Relaxed structures: NbWS3Te

One point defect at a time was put into NbWS3Te: S vacancy (site 3 of 3); Nb vacancy; W vacancy. The perfect cell has 36 atoms. Its lattice was held, and the atoms relaxed.

NbWS3Te (Pm), relaxed in r2SCAN+D3(BJ):
{"group": "Pm", "cell": {"a": 5.789, "b": 3.348, "c": 6.611, "beta": 105.8}, "sites": [["Nb", "1a", 0.9815, 0, 0.9892], ["S", "1a", 0.2644, 0, 0.7666], ["S", "1b", 0.7515, 0.5, 0.7449], ["S", "1b", 0.9024, 0.5, 0.2345], ["Te", "1a", 0.4266, 0, 0.2875], ["W", "1b", 0.511, 0.5, 0.9895]]}

NbWS3Te (Pm), relaxed in rVV10:
{"group": "Pm", "cell": {"a": 5.868, "b": 3.397, "c": 6.67, "beta": 105.67}, "sites": [["Nb", "1a", 0.9818, 0, 0.989], ["S", "1a", 0.2643, 0, 0.765], ["S", "1b", 0.7526, 0.5, 0.7435], ["S", "1b", 0.902, 0.5, 0.2353], ["Te", "1a", 0.426, 0, 0.2904], ["W", "1b", 0.5106, 0.5, 0.989]]}

A neutral S vacancy (site 3 of 3) in NbWS3Te (Pm), 36-atom cell, relaxed in r2SCAN+D3(BJ):
35
Lattice="5.7891 6.6966 0.0579 1.8634 -6.6966 -6.3433 -3.9257 6.6966 -6.4011" pbc="T T T"
Nb -1.965 0.084 -12.725
S 1.71 3.297 -11.255
S -1.108 -1.569 -11.122
Te -0.078 0.007 -8.151
Te -0.084 3.332 -8.179
Te -0.058 6.701 -8.196
Te 5.735 3.369 -8.123
S -2.937 5.061 -7.891
S 2.847 -1.711 -7.82
S 2.884 1.665 -7.802
S 2.865 5.018 -7.812
S 2.852 8.376 -7.786
W -1.186 8.372 -6.361
Nb 1.986 -3.446 -6.304
W 4.674 -1.687 -6.264
Nb 1.965 -0.009 -6.253
W -1.124 1.683 -6.264
W 4.733 1.664 -6.25
Nb 1.934 3.344 -6.261
W -1.127 5.033 -6.313
W 4.658 5.026 -6.218
Nb 1.962 6.673 -6.245
Nb 1.971 10.091 -6.25
S -0.09 -0.003 -4.855
S -0.111 3.368 -4.855
S -0.172 6.757 -4.901
S 5.732 -0.009 -4.835
S 5.744 3.333 -4.823
S 2.832 -1.753 -4.73
S 2.861 1.666 -4.712
S 2.817 4.998 -4.677
S 2.803 8.388 -4.69
Te 3.869 3.335 -1.796
Te 3.867 6.688 -1.812
S 0.998 1.676 -1.591

A neutral S vacancy (site 3 of 3) in NbWS3Te (Pm), 36-atom cell, relaxed in rVV10:
35
Lattice="5.8671 6.7943 0.0691 1.8769 -6.7943 -6.4002 -3.9903 6.7943 -6.4692" pbc="T T T"
S 1.703 3.348 -11.329
S 4.713 5.162 -11.144
Te -0.085 0.013 -8.266
Te -0.087 3.387 -8.28
Te -0.063 6.788 -8.306
Te 5.794 3.415 -8.23
S -2.99 5.1 -7.971
S 2.884 -1.708 -7.902
S 2.901 1.694 -7.885
S 2.899 5.1 -7.881
S 2.884 8.499 -7.861
Nb 1.967 -3.405 -6.369
W -1.151 5.117 -6.371
Nb -3.92 6.795 -6.446
W -1.137 8.492 -6.422
W 4.73 -1.722 -6.309
Nb 1.968 -0.004 -6.314
W -1.143 1.706 -6.33
W 4.77 1.69 -6.31
Nb 1.958 3.397 -6.323
W 4.733 5.098 -6.276
Nb 1.961 6.783 -6.302
Nb 1.955 10.214 -6.298
S -0.105 0.002 -4.894
S 5.791 -0.001 -4.856
S -0.12 3.421 -4.903
S -0.175 6.843 -4.927
S 2.854 -1.75 -4.755
S 5.807 3.373 -4.847
S 2.875 1.693 -4.744
S 2.852 5.082 -4.723
S 2.835 8.503 -4.721
Te 3.928 3.39 -1.838
Te 3.917 6.784 -1.846
S 1.001 1.695 -1.484

A neutral Nb vacancy in NbWS3Te (Pm), 36-atom cell, relaxed in r2SCAN+D3(BJ):
35
Lattice="5.7891 6.6966 0.0579 1.8634 -6.6966 -6.3433 -3.9257 6.6966 -6.4011" pbc="T T T"
Nb -2 -0.023 -12.648
S 1.8 3.291 -11.206
S -1.089 1.626 -11.075
S 4.702 5.009 -11.048
Te -0.076 3.352 -8.231
Te -0.093 6.696 -8.225
Te 0.163 0.015 -8.052
Te 5.708 3.367 -8.127
S 2.914 1.794 -7.856
S -2.945 5.031 -7.879
S 2.881 5.07 -7.879
S 2.851 8.366 -7.875
S 2.887 -1.789 -7.827
Nb 1.985 -3.378 -6.258
W -1.153 1.693 -6.338
Nb 1.958 3.393 -6.321
W -1.11 5.025 -6.326
W 4.635 5.044 -6.251
Nb 1.912 6.699 -6.312
W -1.119 8.341 -6.313
Nb 1.944 10.032 -6.298
W 4.656 -1.773 -6.155
W 4.633 1.765 -6.159
S -0.082 0.016 -5.003
S -0.102 3.318 -4.903
S -0.103 6.678 -4.88
S 5.625 0.005 -4.793
S 5.72 3.426 -4.79
S 2.871 -1.714 -4.703
S 2.848 1.735 -4.724
S 2.801 5.049 -4.722
S 2.812 8.367 -4.73
Te 3.797 3.337 -1.817
Te 3.788 6.695 -1.705
S 0.973 1.631 -1.467

A neutral Nb vacancy in NbWS3Te (Pm), 36-atom cell, relaxed in rVV10:
35
Lattice="5.8671 6.7943 0.0691 1.8769 -6.7943 -6.4002 -3.9903 6.7943 -6.4692" pbc="T T T"
Nb -2.054 -0.021 -12.775
S 1.799 3.339 -11.303
S -1.134 1.648 -11.174
S 4.734 5.085 -11.135
Te -0.084 3.401 -8.322
Te -0.098 6.792 -8.321
Te 0.14 0.015 -8.18
Te 5.773 3.419 -8.214
S -2.994 5.103 -7.965
S 2.912 -1.816 -7.895
S 2.94 1.819 -7.916
S 2.91 5.149 -7.948
S 2.882 8.489 -7.944
W -1.174 1.709 -6.39
Nb 1.972 3.444 -6.374
W -1.138 5.101 -6.38
Nb 1.928 6.8 -6.363
W -1.148 8.459 -6.374
Nb 1.959 10.182 -6.352
Nb 1.994 -3.436 -6.317
W 4.691 5.129 -6.294
W 4.707 -1.794 -6.204
W 4.694 1.784 -6.203
S -0.101 0.017 -5.022
S -0.112 3.368 -4.941
S -0.117 6.778 -4.916
S 5.693 0 -4.82
S 2.875 1.755 -4.757
S 5.788 3.477 -4.817
S 2.823 5.122 -4.75
S 2.833 8.493 -4.759
S 2.892 -1.737 -4.741
Te 3.856 3.383 -1.85
Te 3.847 6.793 -1.74
S 0.988 1.652 -1.489

A neutral W vacancy in NbWS3Te (Pm), 36-atom cell, relaxed in r2SCAN+D3(BJ):
35
Lattice="5.7891 6.6966 0.0579 1.8634 -6.6966 -6.3433 -3.9257 6.6966 -6.4011" pbc="T T T"
Nb -1.992 0.007 -12.689
S 1.678 3.38 -11.224
S -1.1 1.685 -11.148
S 4.696 5.001 -11.046
Te -0.067 0.125 -8.183
Te -0.061 3.251 -8.157
Te 5.734 3.397 -8.21
Te -0.054 6.616 -8.222
S 2.871 -1.674 -7.877
S 2.878 1.704 -7.822
S -2.914 4.952 -7.814
S 2.91 5.089 -7.762
S 2.77 8.35 -7.816
Nb 1.93 -3.36 -6.328
W 4.667 -1.656 -6.29
Nb 1.984 -0.022 -6.293
W 4.726 1.687 -6.283
W -1.102 8.341 -6.325
Nb 1.995 3.377 -6.249
W -1.086 5.042 -6.247
W 4.762 4.99 -6.209
Nb 1.89 6.772 -6.214
Nb 1.885 9.949 -6.198
S -0.085 -0.012 -4.978
S -0.064 3.404 -4.928
S 5.682 0 -4.839
S 5.721 3.31 -4.816
S -0.158 6.705 -4.826
S 2.833 -1.698 -4.743
S 2.85 1.671 -4.725
S 2.901 5.075 -4.696
S 2.613 8.374 -4.574
Te 3.866 3.331 -1.798
Te 3.881 6.705 -1.833
S 1.019 1.648 -1.503

A neutral W vacancy in NbWS3Te (Pm), 36-atom cell, relaxed in rVV10:
35
Lattice="5.8671 6.7943 0.0691 1.8769 -6.7943 -6.4002 -3.9903 6.7943 -6.4692" pbc="T T T"
Nb -2.045 0.004 -12.809
S 1.68 3.43 -11.314
S -1.146 1.71 -11.244
S 4.733 5.079 -11.13
Te -0.078 0.101 -8.291
Te -0.071 3.317 -8.268
Te 5.807 3.444 -8.293
Te -0.056 6.722 -8.321
S 2.904 -1.699 -7.947
S 2.902 1.725 -7.894
S -2.962 5.033 -7.901
S 2.813 8.477 -7.878
S 2.937 5.155 -7.838
Nb 1.947 -3.407 -6.379
W -1.133 8.469 -6.381
W 4.726 -1.678 -6.333
Nb 1.991 -0.023 -6.346
W 4.773 1.709 -6.325
Nb 1.999 3.426 -6.306
W -1.11 5.115 -6.307
W 4.809 5.06 -6.254
Nb 1.913 6.861 -6.27
Nb 1.905 10.107 -6.249
S -0.105 -0.012 -5.022
S -0.091 3.443 -4.978
S 5.747 0.005 -4.859
S -0.17 6.804 -4.866
S 2.858 -1.719 -4.771
S 2.862 1.696 -4.754
S 5.784 3.356 -4.84
S 2.917 5.14 -4.724
S 2.64 8.495 -4.616
Te 3.941 6.805 -1.86
Te 3.927 3.379 -1.825
S 1.032 1.673 -1.517
